Relaxed structures: SnGe4C

Films of SnGe4C with (11-20) faces were cut to different thicknesses. Each has the bulk's composition, and bare surfaces. Indices refer to the conventional cell of the ordered crystal (P3m1). The in-plane lattice was held at the bulk's, and all atoms relaxed.

SnGe4C (P3m1), relaxed in PBEsol (VASP):
{"group": "P3m1", "cell": {"a": 3.857, "c": 9.739}, "sites": [["C", "1b", "1/3", "2/3", 0.4131], ["Ge", "1a", 0, 0, 0.0139], ["Ge", "1b", "1/3", "2/3", 0.6151], ["Ge", "1c", "2/3", "1/3", 0.1053], ["Ge", "1c", "2/3", "1/3", 0.3589], ["Sn", "1a", 0, 0, 0.7437]]}

The (11-20) surface of SnGe4C (P3m1), 3.9 Å film, relaxed in PBEsol (VASP):
12
Lattice="9.7385 0 0 0 6.68 0 0 0 14.9283" pbc="T T F"
Ge 8.679 5.844 6.027
Sn 1.948 2.506 6.231
Ge 6.599 5.845 7.284
Ge 0.106 0.835 7.463
Ge 3.789 0.836 7.465
C 5.659 0.835 7.464
Ge 0.106 4.175 7.465
Ge 3.789 4.176 7.463
C 5.659 4.175 7.464
Ge 6.599 2.505 7.644
Sn 1.948 5.846 8.697
Ge 8.679 2.504 8.901

The (11-20) surface of SnGe4C (P3m1), 3.9 Å film, relaxed in PBE (SIESTA):
12
Lattice="9.9318 0 0 0 6.8676 0 0 0 14.9283" pbc="T T F"
Sn 1.99 2.572 6.147
Ge 8.853 6.012 6.079
Ge 6.708 6.01 7.32
Ge 0.174 0.858 7.468
Ge 3.842 0.859 7.468
C 5.745 0.859 7.465
Ge 0.174 4.292 7.46
Ge 3.842 4.292 7.46
C 5.745 4.293 7.463
Ge 6.708 2.576 7.608
Ge 8.853 2.578 8.85
Sn 1.99 6.005 8.781

The (11-20) surface of SnGe4C (P3m1), 5.8 Å film, relaxed in PBEsol (VASP):
18
Lattice="9.7385 0 0 0 6.68 0 0 0 16.8566" pbc="T T F"
Sn 2.715 3.885 5.918
Ge 8.634 5.751 6.003
Ge 0.161 3.75 6.925
Ge 6.318 5.635 7.024
Ge 3.618 1.368 7.092
C 5.479 0.75 7.672
Ge 8.999 2.049 8.428
Ge 6.585 2.341 8.428
Ge 3.849 3.75 8.428
C 5.765 4.242 8.428
Sn 2.085 5.919 8.428
Ge 8.947 6.219 8.428
C 5.479 0.75 9.185
Ge 3.618 1.368 9.765
Ge 6.318 5.635 9.833
Ge 0.161 3.75 9.932
Sn 2.715 3.885 10.939
Ge 8.634 5.751 10.854

The (11-20) surface of SnGe4C (P3m1), 5.8 Å film, relaxed in PBE (SIESTA):
18
Lattice="9.9318 0 0 0 6.8676 0 0 0 16.8566" pbc="T T F"
Sn 2.792 3.945 5.851
Ge 8.799 5.936 5.962
Ge 0.175 3.894 6.889
Ge 6.403 5.779 6.971
Ge 3.69 1.409 7.088
C 5.585 0.769 7.668
Ge 9.206 2.14 8.428
Ge 6.732 2.42 8.428
Ge 3.946 3.857 8.428
C 5.883 4.368 8.428
Sn 2.111 5.99 8.428
Ge 9.103 6.437 8.428
C 5.585 0.769 9.189
Ge 3.69 1.409 9.768
Ge 6.403 5.779 9.886
Ge 0.175 3.894 9.968
Ge 8.799 5.936 10.895
Sn 2.792 3.945 11.006

The (11-20) surface of SnGe4C (P3m1), 7.7 Å film, relaxed in PBEsol (VASP):
24
Lattice="9.7385 0 0 0 6.68 0 0 0 18.785" pbc="T T F"
Sn 2.724 3.789 5.809
Ge 8.488 5.741 5.918
Ge 3.771 1.352 6.639
Ge 0.089 3.836 6.826
Ge 6.32 5.725 7.185
C 5.466 0.826 7.286
Ge 9.437 6.419 8.198
Sn 2.43 6.391 8.267
Ge 8.824 2.174 8.374
Ge 3.731 4.046 8.361
Ge 6.317 2.118 8.522
C 5.703 4.343 8.528
C 5.703 1.003 10.257
Ge 6.317 5.458 10.263
Ge 3.731 0.706 10.424
Ge 8.824 5.514 10.411
Sn 2.43 3.051 10.518
Ge 9.437 3.079 10.587
C 5.466 4.166 11.499
Ge 6.32 2.385 11.6
Ge 0.089 0.496 11.959
Ge 3.771 4.692 12.146
Ge 8.488 2.401 12.867
Sn 2.724 0.449 12.976

The (11-20) surface of SnGe4C (P3m1), 7.7 Å film, relaxed in PBE (SIESTA):
24
Lattice="9.9318 0 0 0 6.8676 0 0 0 18.785" pbc="T T F"
Sn 2.803 3.869 5.744
Ge 8.681 5.896 5.863
Ge 3.855 1.33 6.512
Ge 0.089 3.908 6.736
Ge 6.428 5.88 7.114
C 5.57 0.832 7.218
Ge 9.645 6.628 8.185
Ge 3.794 4.217 8.328
Sn 2.5 6.616 8.259
Ge 8.979 2.238 8.35
Ge 6.414 2.151 8.495
C 5.798 4.507 8.514
C 5.798 1.074 10.271
Ge 6.414 5.585 10.29
Ge 8.979 5.672 10.435
Ge 3.794 0.783 10.457
Sn 2.5 3.182 10.526
Ge 9.645 3.194 10.6
C 5.57 4.266 11.567
Ge 6.428 2.446 11.671
Ge 0.089 0.474 12.049
Ge 3.855 4.764 12.273
Ge 8.681 2.462 12.922
Sn 2.803 0.435 13.041
